Relaxed structures: MgGeAs2

Biaxial strain was applied to MgGeAs2 in the (100) plane. Positive strain is tensile. The atoms and the rest of the lattice relaxed, so that the only stress is the imposed one.

MgGeAs2 (I-42d), -1.2% biaxial strain in the (100) plane, relaxed in HSE06 (VASP):
{"group": "I2_12_12_1", "cell": {"a": 5.884, "b": 6.025, "c": 10.973}, "sites": [["As", "4a", 0.2262, 0.5, 0.25], ["As", "4b", 0.25, 0.027, 0], ["Ge", "4c", 0, 0.25, 0.1257], ["Mg", "4c", 0, 0.25, 0.6238]]}

MgGeAs2 (I-42d), -1.2% biaxial strain in the (100) plane, relaxed in PBEsol (VASP):
{"group": "I2_12_12_1", "cell": {"a": 5.901, "b": 6.048, "c": 10.921}, "sites": [["As", "4a", 0.2271, 0.5, 0.25], ["As", "4b", 0.25, 0.0267, 0], ["Ge", "4c", 0, 0.25, 0.1258], ["Mg", "4c", 0, 0.25, 0.6236]]}

MgGeAs2 (I-42d), -1.2% biaxial strain in the (100) plane, relaxed in r2SCAN (VASP):
{"group": "I2_12_12_1", "cell": {"a": 5.885, "b": 6.028, "c": 10.978}, "sites": [["As", "4a", 0.2271, 0.5, 0.25], ["As", "4b", 0.25, 0.0262, 0], ["Ge", "4c", 0, 0.25, 0.1257], ["Mg", "4c", 0, 0.25, 0.6238]]}

MgGeAs2 (I-42d), +1.2% biaxial strain in the (100) plane, relaxed in HSE06 (VASP):
{"group": "I2_12_12_1", "cell": {"a": 5.883, "b": 6.026, "c": 11.239}, "sites": [["As", "4a", 0.2261, 0, 0.25], ["As", "4b", 0.25, 0.4729, 0], ["Ge", "4c", 0, 0.25, 0.1256], ["Mg", "4c", 0, 0.25, 0.6239]]}

MgGeAs2 (I-42d), +1.2% biaxial strain in the (100) plane, relaxed in PBEsol (VASP):
{"group": "I2_12_12_1", "cell": {"a": 5.895, "b": 6.045, "c": 11.187}, "sites": [["As", "4a", 0.227, 0, 0.25], ["As", "4b", 0.25, 0.4733, 0], ["Ge", "4c", 0, 0.25, 0.1257], ["Mg", "4c", 0, 0.25, 0.6237]]}

MgGeAs2 (I-42d), +1.2% biaxial strain in the (100) plane, relaxed in r2SCAN (VASP):
{"group": "I2_12_12_1", "cell": {"a": 5.884, "b": 6.028, "c": 11.244}, "sites": [["As", "4a", 0.2271, 0, 0.25], ["As", "4b", 0.25, 0.4738, 0], ["Ge", "4c", 0, 0.25, 0.1256], ["Mg", "4c", 0, 0.25, 0.624]]}

MgGeAs2 (I-42d), +2.4% biaxial strain in the (100) plane, relaxed in HSE06 (VASP):
{"group": "I2_12_12_1", "cell": {"a": 5.809, "b": 6.098, "c": 11.373}, "sites": [["As", "4a", 0.2278, 0, 0.25], ["As", "4b", 0.25, 0.4714, 0], ["Ge", "4c", 0, 0.25, 0.1262], ["Mg", "4c", 0, 0.25, 0.623]]}

MgGeAs2 (I-42d), +2.4% biaxial strain in the (100) plane, relaxed in PBEsol (VASP):
{"group": "I2_12_12_1", "cell": {"a": 5.816, "b": 6.116, "c": 11.319}, "sites": [["As", "4a", 0.229, 0, 0.25], ["As", "4b", 0.25, 0.4716, 0], ["Ge", "4c", 0, 0.25, 0.1264], ["Mg", "4c", 0, 0.25, 0.6226]]}

MgGeAs2 (I-42d), +2.4% biaxial strain in the (100) plane, relaxed in r2SCAN (VASP):
{"group": "I2_12_12_1", "cell": {"a": 5.81, "b": 6.1, "c": 11.378}, "sites": [["As", "4a", 0.2288, 0, 0.25], ["As", "4b", 0.25, 0.4724, 0], ["Ge", "4c", 0, 0.25, 0.1261], ["Mg", "4c", 0, 0.25, 0.623]]}

MgGeAs2 (I-42d), +2.4% biaxial strain in the (100) plane, other dimensions held, relaxed in HSE06 (VASP):
{"group": "I2_12_12_1", "cell": {"a": 5.955, "b": 6.098, "c": 11.373}, "sites": [["As", "4a", 0.2248, 0, 0.25], ["As", "4b", 0.25, 0.4718, 0], ["Ge", "4c", 0, 0.25, 0.1255], ["Mg", "4c", 0, 0.25, 0.6241]]}

MgGeAs2 (I-42d), +2.4% biaxial strain in the (100) plane, other dimensions held, relaxed in PBEsol (VASP):
{"group": "I2_12_12_1", "cell": {"a": 5.973, "b": 6.116, "c": 11.319}, "sites": [["As", "4a", 0.2255, 0, 0.25], ["As", "4b", 0.25, 0.4722, 0], ["Ge", "4c", 0, 0.25, 0.1256], ["Mg", "4c", 0, 0.25, 0.6239]]}

MgGeAs2 (I-42d), +2.4% biaxial strain in the (100) plane, other dimensions held, relaxed in r2SCAN (VASP):
{"group": "I2_12_12_1", "cell": {"a": 5.957, "b": 6.1, "c": 11.378}, "sites": [["As", "4a", 0.2258, 0, 0.25], ["As", "4b", 0.25, 0.4728, 0], ["Ge", "4c", 0, 0.25, 0.1255], ["Mg", "4c", 0, 0.25, 0.6241]]}
